Relaxed structures: Zn5S3Se2

Films of Zn5S3Se2 with (11-20) faces were cut to different thicknesses. Each has the bulk's composition, and bare surfaces. Indices refer to the conventional cell of the ordered crystal (R3m). The in-plane lattice was held at the bulk's, and all atoms relaxed.

Zn5S3Se2 (R3m), relaxed in PBEsol (Quantum ESPRESSO):
{"group": "R3m", "cell": {"a": 3.86, "c": 47.428}, "sites": [["S", "3a", 0, 0, 0.0501], ["S", "3a", 0, 0, 0.3191], ["S", "3a", 0, 0, 0.7812], ["Se", "3a", 0, 0, 0.5147], ["Se", "3a", 0, 0, 0.9179], ["Zn", "3a", 0, 0, 0.0012], ["Zn", "3a", 0, 0, 0.2703], ["Zn", "3a", 0, 0, 0.4632], ["Zn", "3a", 0, 0, 0.7322], ["Zn", "3a", 0, 0, 0.8668]]}

The (11-20) surface of Zn5S3Se2 (R3m), 3.9 Å film, relaxed in PBEsol (Quantum ESPRESSO):
20
Lattice="15.9654 0.0001 0 -0.9334 6.6205 0 0 0 14.9326" pbc="T T F"
Se 8.593 0.112 6.235
Se 11.502 2.714 6.207
S 5.158 1.885 6.402
S 1.798 3.565 6.398
S 14.351 5.229 6.46
Zn 9.368 2.183 7.115
Zn -0.33 3.505 7.13
Zn 6.408 0.17 7.17
Zn 3.042 1.856 7.18
Zn 12.29 4.711 7.217
Zn 12.757 1.401 7.716
Zn 0.137 0.195 7.803
Zn 5.941 3.48 7.763
Zn 2.575 5.166 7.752
Zn 8.902 5.493 7.818
S 2.264 0.255 8.534
S 14.818 1.919 8.473
S 4.692 5.195 8.53
Se 8.126 3.422 8.698
Se 11.035 6.024 8.725
